Ca2ZrTiO6 (I4/m)

Ca2ZrTiO6 was built from Sr2ZrTiO6 (I4/m; itself made from SrTiO3 by substitution) by replacing Sr by Ca.

The geometry is from PBE (VASP, 520 eV cutoff) under symmetry constraints. Single-point runs followed with the hybrid HSE06 (our DFT code). Values from PBE+U (our DFT code; an effective U of 4 eV on Ti d (orthogonalised atomic orbitals)) follow a separate relaxation.

Computing times, on virtual CPUs of a shared Intel Xeon (Granite Rapids) server
Method | k-points | One run
PBE (VASP) | 6×6×6 | not given
PBE+U (our DFT code) | 6×6×6 | 79 s on 1 CPU
r2SCAN+rVV10 (our DFT code) | 6×6×6 | 45 s on 1 CPU
HSE06 (our DFT code) | 3×3×3 | 54 s on 1 CPU
One run is the wall time to compute the 10-atom cell from scratch, at fixed geometry with those k-points, plus any analysis of its bands, orbitals and charges, which differs between methods.

A machine-learned potential finds that this structure, once disturbed, distorts and gains at least 38 meV per atom.

The crystal is tetragonal (I4/m). Its primitive cell in extended XYZ format, in Å:
10
Lattice="-2.7786 2.7786 4.0283 2.7786 -2.7786 4.0283 2.7786 2.7786 -4.0283" pbc="T T T"
O -1.055 1.808 4.028
O 0.97 1.723 0
O 1.808 1.055 4.028
O 3.834 0.97 0
O 0 0 6.099
O 0 0 1.957
Ti 0 0 0
Ca 0 2.779 2.014
Ca 2.779 0 2.014
Zr 0 0 4.028

Ca has 8 O at 2.47 to 2.78 Å; Zr has 6 O at 2.07 to 2.09 Å; Ti has 6 O at 1.96 to 1.98 Å.

At 0 K, PBE in our DFT code finds it unstable, with imaginary vibration at the zone centre (down to 141i cm⁻¹).

Method | Band gap (eV) | Formation energy (eV/atom) | Volume per atom (Å³)
PBE | 2.86 | −3.198 | 12.44
HSE06 | 4.43 | n/a | n/a
PBE+U | 3.23 | n/a | 12.46

In PBE the gap is direct; the valence edge is mainly O p; the conduction edge is mainly Ti d and Zr d.